Crystal record: K2CdGeTe4 (I-4)

This crystal was modelled from K2CdGeSe4 (I-4) by replacing Se by Te.

r2SCAN: meta-GGA DFT (our DFT code), gave the structure
HSE06: hybrid DFT (VASP), relaxed for itself
PBEsol: plane-wave DFT (our DFT code), relaxed for itself
r2SCAN+SOC: meta-GGA DFT (our DFT code), relaxed for itself

Computing times, on virtual CPUs of a shared AMD EPYC server
Method | k-points | One run
r2SCAN (our DFT code) | 4×4×4 | 75 s on 1 CPU
PBEsol (our DFT code) | 4×4×4 | 43 s on 1 CPU
r2SCAN+SOC (our DFT code) | 4×4×4 | 56 s on 2 CPUs
rMS-RPBEl (VASP) | 4×4×4 | not given
DD-RSH-CAM (VASP) | 3×3×3 | not given
HSE06 (VASP) | 3×3×3 | not given
One run is the wall time to compute the 8-atom cell from scratch, at fixed geometry with those k-points, plus any analysis of its bands, orbitals and charges, which differs between methods. One run of DD-RSH-CAM (VASP) leaves out the run for its permittivity. Semilocal runs correct the energies, forces and stresses of HSE06 (VASP) for a coarse k-mesh, and a single run's time leaves them out.

The HSE06 k-mesh is coarse, which can put its gap about 0.05 eV off.

data_K2CdGeTe4
_symmetry_space_group_name_H-M 'I-4'
_symmetry_Int_Tables_number 82
_cell_length_a 8.175
_cell_length_b 8.175
_cell_length_c 9.145
_cell_angle_alpha 90
_cell_angle_beta 90
_cell_angle_gamma 90
loop_
_atom_site_label
_atom_site_fract_x
_atom_site_fract_y
_atom_site_fract_z
K1 0 0 0
K2 0.5 0 0.25
Ge1 0 0.5 0.25
Te1 0.219 0.3364 0.1054
Cd1 0 0 0.5

Cd has 4 Te at 2.83 Å; Ge has 4 Te at 2.60 Å.

At 0 K, r2SCAN finds no imaginary vibration at the zone centre, though PBEsol finds it unstable against strain.

Property | r2SCAN | HSE06 | PBEsol | r2SCAN+SOC
Band gap (eV) | 1.37 | 1.93 | 0.99 | 1.26
Formation energy (eV/atom) | −0.697 | −0.670 | −0.521 | −0.693
Volume per atom (Å³) | 38.20 | 38.75 | 36.71 | 38.24
Harmonic-mean electron mass (m_e) | 2.144 | 1.936 | 2.867 | 2.398
Harmonic-mean hole mass (m_e) | 0.57 | 0.58 | 0.47 | 0.65
Mean electronic permittivity | 6.03 | n/a | n/a | n/a
Highest TO phonon at Γ (cm⁻¹) | 225 | n/a | 224 | n/a

In r2SCAN the gap is indirect; the valence edge is mainly Te p; the conduction edge is mainly Te p and Ge s.